Trigonal SrMgZn2 from first principles

The starting structure is a calculated one from the Alexandria database (agm003182947).

We optimised the atoms and lattice with plane-wave r2SCAN, keeping the symmetry. For comparison we relaxed it with PBEsol.

Computing times, on virtual CPUs of a shared Intel Xeon server
Method | k-points | One run
r2SCAN | 10×10×10 | 1.9 min on 1 CPU
PBEsol | 10×10×10 | 65 s on 1 CPU
r2SCAN+D3(BJ) | 10×10×10 | 77 s on 1 CPU
HSE06 | 8×8×8 | 1.8 min on 4 CPUs
HSEsol | 8×8×8 | 1.7 min on 4 CPUs
One run is the wall time to compute the 4-atom cell from scratch, at fixed geometry with those k-points, plus any analysis of its bands, orbitals and charges, which differs between methods.

The plasma energy is the unscreened one, from the bands' slopes on the Fermi surface, which was sampled on a fine grid of its own, and not on the k-mesh. It is not the plasmon's energy, which is shifted by transitions between bands. Among metals that have been measured, Drude fits to optical data mostly come within 10% of such values for simple and noble metals. They are up to about 40% lower for transition metals and their compounds, and lower still for strongly correlated ones. The mean over directions is a root mean square, and can be far from the value in any one direction: here the values in the basal plane and along c differ by a factor of up to 1.5. The resistivity is only the part that phonons cause in a perfect, ordered crystal, by the Boltzmann equation with harmonic phonons and no thermal expansion. In tests, half of 74 compounds measured 1.1 to 2 times r2SCAN's value, or 1.2 to 2.1 times PBEsol's, in part from their defects. A quarter measured more, carbides often several times as much, and a few about a third less than was computed. The mean over directions is the inverse of the mean conductivity, and is near a polycrystal's value.

The crystal is trigonal (R3m). Its primitive cell in POSCAR format:
SrMgZn2
1.0
4.4531 0 0
-2.2266 -3.8565 0
0 2.571 -5.914
Mg Zn Sr
1 2 1
Direct
0.191 0.382 0.573
0.464 0.9279 0.3919
0.7975 0.595 0.3925
0.0008 0.0017 0.0025

At 0 K, r2SCAN finds no imaginary vibration in a supercell of 256 atoms, though the machine-learned potential SevenNet-l3i5 finds a vibration that is very soft or unstable.

Method | Formation energy (eV/atom) | Volume per atom (Å³) | Resistivity from phonons at 300 K (mean over directions), in μΩ cm | Drude plasma energy (mean over directions), in eV
r2SCAN | −0.162 | 25.39 | 18.7 | 5.18
PBEsol | −0.133 | 24.66 | 17.7 | 5.13

It has no band gap in r2SCAN. It has none in HSE06 or HSEsol either.